Relaxed structures: AuGa2

Films of AuGa2 with (110) faces were cut to different thicknesses. Each has the bulk's composition, and bare surfaces. The in-plane lattice was held at the bulk's, and all atoms relaxed.

The (110) surface of AuGa2 (Fm-3m), 4.4 Å film, relaxed in PBE (GPAW):
6
Lattice="4.3906 0 0 0 6.2092 0 0 0 15.1936" pbc="T T F"
Ga 0 1.575 6.482
Au 2.195 3.105 6.549
Ga 0 4.634 6.482
Au 0 0 8.645
Ga 2.195 1.53 8.712
Ga 2.195 4.679 8.712

The (110) surface of AuGa2 (Fm-3m), 6.6 Å film, relaxed in PBE (GPAW):
9
Lattice="4.3906 0 0 0 6.2092 0 0 0 17.3871" pbc="T T F"
Ga 0 1.531 6.405
Ga 0 4.678 6.405
Au 2.195 3.105 6.537
Au 0 0 8.694
Ga 2.195 1.538 8.694
Ga 2.195 4.672 8.694
Au 2.195 3.105 10.85
Ga 0 1.531 10.982
Ga 0 4.678 10.982

The (110) surface of AuGa2 (Fm-3m), 8.8 Å film, relaxed in PBE (GPAW):
12
Lattice="4.3906 0 0 0 6.2092 0 0 0 19.5807" pbc="T T F"
Ga 0 1.437 6.347
Ga 0 4.772 6.347
Au 2.195 3.105 6.495
Ga 2.195 1.525 8.624
Ga 2.195 4.684 8.624
Au 0 0 8.784
Au 2.195 3.105 10.796
Ga 0 1.58 10.957
Ga 0 4.629 10.957
Au 0 0 13.086
Ga 2.195 1.668 13.234
Ga 2.195 4.542 13.234

The (110) surface of AuGa2 (Fm-3m), 11.0 Å film, relaxed in PBE (GPAW):
15
Lattice="4.3906 0 0 0 6.2092 0 0 0 21.7743" pbc="T T F"
Ga 0 1.487 6.343
Ga 0 4.722 6.343
Au 2.195 3.105 6.51
Ga 2.195 1.533 8.643
Ga 2.195 4.676 8.643
Au 0 0 8.702
Ga 0 1.577 10.887
Au 2.195 3.105 10.887
Ga 0 4.632 10.887
Au 0 0 13.072
Ga 2.195 1.533 13.132
Ga 2.195 4.676 13.132
Au 2.195 3.105 15.264
Ga 0 1.487 15.431
Ga 0 4.722 15.431
